Crystal record: Ge2Sb2O (Cmc21)

Ge2Sb2O was modelled from Si2N2O (Cmc21) by replacing Si by Ge, then replacing N by Sb.

The geometry is from PBEsol (420 eV cutoff) under symmetry constraints. Values from the machine-learned potential MACE-MPA-0 and r2SCAN follow a separate relaxation.

Computing times, on virtual CPUs of a shared Intel Xeon (Granite Rapids) server
Method | k-points | One run
PBEsol | 6×6×6 | 4 min on 1 CPU
r2SCAN | 6×6×6 | 2.2 min on 2 CPUs
HSE03 | 3×3×3 | 3.8 min on 2 CPUs
MACE-MPA-0 | n/a | under 1 s on 1 CPU
One run is the wall time to compute the 10-atom cell from scratch, at fixed geometry with those k-points, plus any analysis of its bands, orbitals and charges, which differs between methods.

An atom moved by 1.1 Å as the cell relaxed, so its bonds may not be those that it was built with. The density of states is a broadened average over interpolated bands, and can be 20% or more from the value at the Fermi level itself.

The crystal is orthorhombic (Cmc21). Its primitive cell in extended XYZ format, in Å:
10
Lattice="5.7145 -3.2084 0 5.7145 3.2084 0 0 0 6.4416" pbc="T T T"
Sb 7.27 -1.66 4.289
Sb 4.159 1.66 1.068
Sb 7.27 1.66 1.068
Sb 4.159 -1.66 4.289
O 5.714 -1.44 0.974
O 5.714 1.44 4.195
Ge 7.275 -2.127 1.642
Ge 4.154 2.127 4.863
Ge 7.275 2.127 4.863
Ge 4.154 -2.127 1.642

At 0 K, PBEsol finds almost no stiffness against one strain.

Property | PBEsol | MACE-MPA-0 | r2SCAN
Band gap (eV) | 0.00 | n/a | 0.12
Formation energy (eV/atom) | −0.261 | −0.328 | −0.272
Volume per atom (Å³) | 23.62 | 25.56 | 25.78
Density of states at E_F (states/eV per atom) | 0.15 | n/a | n/a
Highest phonon at Γ (cm⁻¹) | 577 | 506 | n/a

It has no band gap in PBEsol, and the states at the Fermi level are mainly Sb p and Ge p.